Relaxed structures: TiVO4

A uniaxial stress strained TiVO4 along [001]. Positive strain is tensile. Indices refer to the conventional cell of the ordered crystal (Cmmm). On the tetragonal axes of the simpler crystal in which Ti and V aren't told apart, [001] is of the type <001>. The atoms and the rest of the lattice relaxed, so that the only stress is the imposed one.

TiVO4 (Cmmm), -1% uniaxial strain along [001], spin-polarized, relaxed in PBE (Quantum ESPRESSO):
{"group": "Cmmm", "cell": {"a": 6.538, "b": 6.597, "c": 2.874}, "sites": [["O", "4h", 0.1987, 0, 0.5], ["O", "4i", 0, 0.3073, 0], ["Ti", "2a", 0, 0, 0], ["V", "2c", 0, 0.5, 0.5]]}

TiVO4 (Cmmm), -2% uniaxial strain along [001], spin-polarized, relaxed in PBE (Quantum ESPRESSO):
{"group": "Cmmm", "cell": {"a": 6.559, "b": 6.618, "c": 2.845}, "sites": [["O", "4h", 0.1991, 0, 0.5], ["O", "4i", 0, 0.307, 0], ["Ti", "2a", 0, 0, 0], ["V", "2c", 0, 0.5, 0.5]]}

TiVO4 (Cmmm), -3% uniaxial strain along [001], spin-polarized, relaxed in PBE (Quantum ESPRESSO):
{"group": "Cmmm", "cell": {"a": 6.579, "b": 6.639, "c": 2.816}, "sites": [["O", "4h", 0.1995, 0, 0.5], ["O", "4i", 0, 0.3066, 0], ["Ti", "2a", 0, 0, 0], ["V", "2c", 0, 0.5, 0.5]]}

TiVO4 (Cmmm), -3% uniaxial strain along [001], other dimensions held, spin-polarized, relaxed in PBE (Quantum ESPRESSO):
{"group": "Cmmm", "cell": {"a": 6.516, "b": 6.576, "c": 2.816}, "sites": [["O", "4h", 0.2004, 0, 0.5], ["O", "4i", 0, 0.3057, 0], ["Ti", "2a", 0, 0, 0], ["V", "2c", 0, 0.5, 0.5]]}
